Computed properties of Sn4PbMgSe6 (C2/m)

Sn4PbMgSe6 was built from Sn5HgSe6 (C2/m) by replacing 20% of the Sn by Pb in an ordered pattern, then replacing Hg by Mg.

Structure relaxed by r2SCAN in the program VASP. Also run on that structure: the hybrid HSE06 (VASP). Relaxed separately: PBEsol (VASP).

Computing times, on virtual CPUs of a shared Intel Xeon server
Method | k-points | One run
r2SCAN (VASP) | 6×6×5 | 3.8 min on 16 CPUs
PBEsol (VASP) | 6×6×5 | 3.6 min on 4 CPUs
HSE06 (VASP) | 3×3×3 | 12 min on 16 CPUs
One run is the wall time to compute the 12-atom cell from scratch, at fixed geometry with those k-points, plus any analysis of its bands, orbitals and charges, which differs between methods.

Spin-orbit coupling is left out of the properties listed below, though the crystal holds Pb. Optical values are for the mean permittivity over polarisations, from direct transitions, broadened by 0.1 eV or more, and lack excitons, local fields and phonons. They have a k-mesh of their own (8×8×8), which can leave them a few per cent off. For HSE06 they come from the transitions of r2SCAN, all moved by the difference between the direct gaps, which can jump by a few tenths of an eV where that gap changes its k-point or its bands. The onset of absorption is not the band gap. In tests on known crystals, it was typically 23% too low in PBEsol and 8% too low in r2SCAN, but 9% too high with the hybrid HSE06.

The crystal is monoclinic (C2/m). Its primitive cell in POSCAR format:
Sn4PbMgSe6
1.0
3.6891 -6.2864 0.0213
3.6891 6.2864 0.0213
-2.414 0 6.9476
Se Pb Sn Mg
6 1 4 1
Direct
0.2284 0.2284 0.7478
0.7716 0.7716 0.2522
0.9293 0.615 0.7726
0.0707 0.385 0.2274
0.385 0.0707 0.2274
0.615 0.9293 0.7726
0.5 0.5 0.5
0.6735 0.3265 0
0.3265 0.6735 0
0.8406 0.1594 0.5
0.1594 0.8406 0.5
0 0 0

At 0 K, the machine-learned potential MACE-MPA-0 finds no imaginary vibration at the zone centre.

Property | r2SCAN | HSE06 | PBEsol
Band gap (eV) | 0.41 | 0.57 | 0.00
Formation energy (eV/atom) | −0.606 | n/a | −0.574
Volume per atom (Å³) | 26.91 | n/a | 25.90
Onset of strong absorption (10 per μm), in eV | 1.35 | 1.47 | n/a
Reflectance at 589 nm (%) | 52.5 | 52.2 | 59.3
Refractive index at 589 nm | 4.93 | 5.16 | 4.95

In r2SCAN the gap is indirect; the valence edge is mainly Se p and Sn s; the conduction edge is mainly Sn p and Se s.